Relaxed structures: IrPd2Sn4

The outermost plane of Sn on both faces of a (10-11) film of IrPd2Sn4 was replaced by Ga, Ge or Pb. The film has 21 atoms in its cell. They relaxed, at the in-plane lattice that an earlier step gave it.

A (10-11) film of IrPd2Sn4, about 11 Å thick (on the ordered crystal's own axes), relaxed in PBEsol:
21
Lattice="4.1934 0 0 -2.0967 9.5575 0 0 0 22.9167" pbc="T T F"
Sn 0 3.423 6.884
Sn 2.097 7.9 7.016
Pd 0 6.263 7.545
Ir 0 9.062 8.017
Pd 2.097 2.213 8.187
Sn 2.097 4.953 8.482
Sn 0 0.721 9.273
Sn 0 7.54 10.149
Sn 2.097 3.025 10.736
Pd 2.097 5.89 11.036
Ir 2.097 8.637 11.458
Pd 0 1.827 11.881
Sn 0 4.692 12.181
Sn 2.097 0.178 12.768
Sn 2.097 6.997 13.644
Sn 0 2.764 14.434
Pd 0 5.504 14.729
Ir 0 8.212 14.899
Pd 2.097 1.454 15.371
Sn 2.097 9.375 15.901
Sn 2.097 4.294 16.032

A (10-11) film of IrPd2Sn4, about 11 Å thick (on the ordered crystal's own axes), relaxed in r2SCAN:
21
Lattice="4.1934 0 0 -2.0967 9.5575 0 0 0 22.9167" pbc="T T F"
Sn 0 3.435 6.803
Sn 2.097 7.924 6.94
Pd 0 6.255 7.473
Ir 0 9.052 7.993
Pd 2.097 2.222 8.151
Sn 2.097 4.959 8.439
Sn 0 0.714 9.262
Sn 0 7.544 10.134
Sn 2.097 3.039 10.711
Pd 2.097 5.872 11.028
Ir 2.097 8.637 11.458
Pd 0 1.845 11.889
Sn 0 4.678 12.205
Sn 2.097 0.173 12.783
Sn 2.097 7.003 13.654
Sn 0 2.758 14.477
Pd 0 5.495 14.766
Ir 0 8.222 14.924
Pd 2.097 1.462 15.444
Sn 2.097 9.351 15.976
Sn 2.097 4.282 16.114

A (10-11) film of IrPd2Sn4, about 11 Å thick (on the ordered crystal's own axes), with Ga for the outermost Sn, relaxed in PBEsol:
21
Lattice="4.1934 0 0 -2.0967 9.5575 0 0 0 22.149" pbc="T T F"
Ga 0 3.363 7.024
Ga 2.097 7.879 7.005
Pd 0 6.349 7.264
Ir 0 9.051 7.691
Pd 2.097 2.218 7.836
Sn 2.097 4.982 8.022
Sn 0 0.7 8.886
Sn 0 7.524 9.814
Sn 2.097 3.049 10.362
Pd 2.097 5.881 10.647
Ir 2.097 8.637 11.075
Pd 0 1.836 11.502
Sn 0 4.669 11.787
Sn 2.097 0.193 12.335
Sn 2.097 7.017 13.263
Sn 0 2.735 14.127
Pd 0 5.499 14.313
Ir 0 8.223 14.458
Pd 2.097 1.368 14.885
Ga 2.097 4.354 15.125
Ga 2.097 9.395 15.144

A (10-11) film of IrPd2Sn4, about 11 Å thick (on the ordered crystal's own axes), with Ga for the outermost Sn, relaxed in r2SCAN:
21
Lattice="4.1934 0 0 -2.0967 9.5575 0 0 0 22.149" pbc="T T F"
Ga 2.097 7.888 6.932
Ga 0 3.38 6.969
Pd 0 6.329 7.199
Ir 0 9.04 7.649
Pd 2.097 2.227 7.806
Sn 2.097 4.984 7.997
Sn 0 0.685 8.866
Sn 0 7.537 9.791
Sn 2.097 3.055 10.346
Pd 2.097 5.874 10.642
Ir 2.097 8.637 11.075
Pd 0 1.843 11.507
Sn 0 4.662 11.803
Sn 2.097 0.18 12.358
Sn 2.097 7.032 13.283
Sn 0 2.734 14.152
Pd 0 5.49 14.343
Ir 0 8.235 14.5
Pd 2.097 1.388 14.95
Ga 2.097 4.337 15.18
Ga 2.097 9.387 15.217

A (10-11) film of IrPd2Sn4, about 11 Å thick (on the ordered crystal's own axes), with Ge for the outermost Sn, relaxed in PBEsol:
21
Lattice="4.1934 0 0 -2.0967 9.5575 0 0 0 22.149" pbc="T T F"
Ge 0 3.352 6.873
Ge 2.097 7.964 6.966
Pd 0 6.31 7.229
Ir 0 9.007 7.631
Pd 2.097 2.211 7.822
Sn 2.097 4.954 8.033
Sn 0 0.733 8.884
Sn 0 7.53 9.802
Sn 2.097 3.038 10.35
Pd 2.097 5.879 10.627
Ir 2.097 8.637 11.075
Pd 0 1.838 11.522
Sn 0 4.679 11.799
Sn 2.097 0.187 12.347
Sn 2.097 6.984 13.265
Sn 0 2.763 14.116
Pd 0 5.506 14.327
Ir 0 8.267 14.518
Pd 2.097 1.407 14.92
Ge 2.097 9.311 15.184
Ge 2.097 4.366 15.276

A (10-11) film of IrPd2Sn4, about 11 Å thick (on the ordered crystal's own axes), with Ge for the outermost Sn, relaxed in r2SCAN:
21
Lattice="4.1934 0 0 -2.0967 9.5575 0 0 0 22.149" pbc="T T F"
Ge 0 3.456 6.769
Ge 2.097 7.993 6.904
Pd 0 6.292 7.141
Ir 0 8.999 7.611
Pd 2.097 2.24 7.77
Sn 2.097 4.974 8.02
Sn 0 0.745 8.861
Sn 0 7.535 9.789
Sn 2.097 3.043 10.318
Pd 2.097 5.864 10.638
Ir 2.097 8.637 11.075
Pd 0 1.853 11.511
Sn 0 4.674 11.831
Sn 2.097 0.182 12.36
Sn 2.097 6.972 13.288
Sn 0 2.743 14.129
Pd 0 5.477 14.379
Ir 0 8.275 14.538
Pd 2.097 1.425 15.008
Ge 2.097 9.282 15.245
Ge 2.097 4.261 15.38

A (10-11) film of IrPd2Sn4, about 11 Å thick (on the ordered crystal's own axes), with Pb for the outermost Sn, relaxed in PBEsol:
21
Lattice="4.1934 0 0 -2.0967 9.5575 0 0 0 22.149" pbc="T T F"
Pb 2.097 7.957 6.303
Pb 0 3.382 6.366
Pd 0 6.301 7.253
Ir 0 9.078 7.657
Pd 2.097 2.184 7.846
Sn 2.097 4.957 8.07
Sn 0 0.677 8.902
Sn 0 7.53 9.758
Sn 2.097 3.038 10.351
Pd 2.097 5.878 10.653
Ir 2.097 8.637 11.075
Pd 0 1.839 11.496
Sn 0 4.679 11.798
Sn 2.097 0.187 12.391
Sn 2.097 7.04 13.247
Sn 0 2.76 14.079
Pd 0 5.533 14.303
Ir 0 8.196 14.492
Pd 2.097 1.416 14.896
Pb 2.097 4.335 15.783
Pb 2.097 9.318 15.846

A (10-11) film of IrPd2Sn4, about 11 Å thick (on the ordered crystal's own axes), with Pb for the outermost Sn, relaxed in r2SCAN:
21
Lattice="4.1934 0 0 -2.0967 9.5575 0 0 0 22.149" pbc="T T F"
Pb 2.097 7.997 6.209
Pb 0 3.403 6.292
Pd 0 6.303 7.205
Ir 0 9.071 7.635
Pd 2.097 2.192 7.81
Sn 2.097 4.965 8.031
Sn 0 0.665 8.889
Sn 0 7.534 9.743
Sn 2.097 3.053 10.323
Pd 2.097 5.861 10.654
Ir 2.097 8.637 11.075
Pd 0 1.856 11.495
Sn 0 4.664 11.826
Sn 2.097 0.183 12.406
Sn 2.097 7.052 13.26
Sn 0 2.752 14.118
Pd 0 5.525 14.339
Ir 0 8.204 14.514
Pd 2.097 1.414 14.944
Pb 2.097 4.314 15.857
Pb 2.097 9.277 15.94
